Relaxed structures: InGaAlP3

In InGaAlP3, every Al atom was replaced by As or Sb. Each began in the structure of InGaAlP3, and the atoms and the lattice relaxed within its symmetry.

InGaAlP3 (P3m1), relaxed in r2SCAN (VASP):
{"group": "P3m1", "cell": {"a": 3.961, "c": 9.751}, "sites": [["Al", "1b", "1/3", "2/3", 0.6736], ["Ga", "1a", 0, 0, 0.9927], ["In", "1c", "2/3", "1/3", 0.3314], ["P", "1a", 0, 0, 0.7496], ["P", "1b", "1/3", "2/3", 0.4325], ["P", "1c", "2/3", "1/3", 0.0702]]}

InGaAlP3 (P3m1), relaxed in rev-vdW-DF2 (CP2K):
{"group": "P3m1", "cell": {"a": 3.991, "c": 9.828}, "sites": [["Al", "1b", "1/3", "2/3", 0.6737], ["Ga", "1a", 0, 0, 0.9923], ["In", "1c", "2/3", "1/3", 0.3317], ["P", "1a", 0, 0, 0.7487], ["P", "1b", "1/3", "2/3", 0.4333], ["P", "1c", "2/3", "1/3", 0.0703]]}

InGaAsP3 (P3m1), relaxed in PBEsol (VASP):
{"group": "P3m1", "cell": {"a": 4.196, "c": 8.811}, "sites": [["As", "1b", "1/3", "2/3", 0.7006], ["Ga", "1a", 0, 0, 0.9897], ["In", "1c", "2/3", "1/3", 0.3461], ["P", "1a", 0, 0, 0.7196], ["P", "1b", "1/3", "2/3", 0.4362], ["P", "1c", "2/3", "1/3", 0.0578]]}

InGaSbP3 (P3m1), relaxed in PBEsol (VASP):
{"group": "P3m1", "cell": {"a": 4.356, "c": 8.836}, "sites": [["Ga", "1a", 0, 0, 0.9971], ["In", "1c", "2/3", "1/3", 0.342], ["P", "1a", 0, 0, 0.7258], ["P", "1b", "1/3", "2/3", 0.4221], ["P", "1c", "2/3", "1/3", 0.0535], ["Sb", "1b", "1/3", "2/3", 0.7095]]}

InGaSbP3 (P3m1), held on the lattice of InGaAlP3, relaxed in r2SCAN (VASP):
{"group": "P3m1", "cell": {"a": 3.961, "c": 9.75}, "sites": [["Ga", "1a", 0, 0, 0.0149], ["In", "1c", "2/3", "1/3", 0.317], ["P", "1a", 0, 0, 0.7815], ["P", "1b", "1/3", "2/3", 0.4], ["P", "1c", "2/3", "1/3", 0.0661], ["Sb", "1b", "1/3", "2/3", 0.6706]]}

InGaSbP3 (P3m1), held on the lattice of InGaAlP3, relaxed in PBEsol (VASP):
{"group": "P3m1", "cell": {"a": 3.952, "c": 9.722}, "sites": [["Ga", "1a", 0, 0, 0.0153], ["In", "1c", "2/3", "1/3", 0.3166], ["P", "1a", 0, 0, 0.7807], ["P", "1b", "1/3", "2/3", 0.4021], ["P", "1c", "2/3", "1/3", 0.0651], ["Sb", "1b", "1/3", "2/3", 0.6701]]}

InGaSbP3 (P3m1), held on the lattice of InGaAlP3, relaxed in rev-vdW-DF2 (CP2K):
{"group": "P3m1", "cell": {"a": 3.992, "c": 9.825}, "sites": [["Ga", "1a", 0, 0, 0.0185], ["In", "1c", "2/3", "1/3", 0.3155], ["P", "1a", 0, 0, 0.7845], ["P", "1b", "1/3", "2/3", 0.3979], ["P", "1c", "2/3", "1/3", 0.0648], ["Sb", "1b", "1/3", "2/3", 0.6688]]}
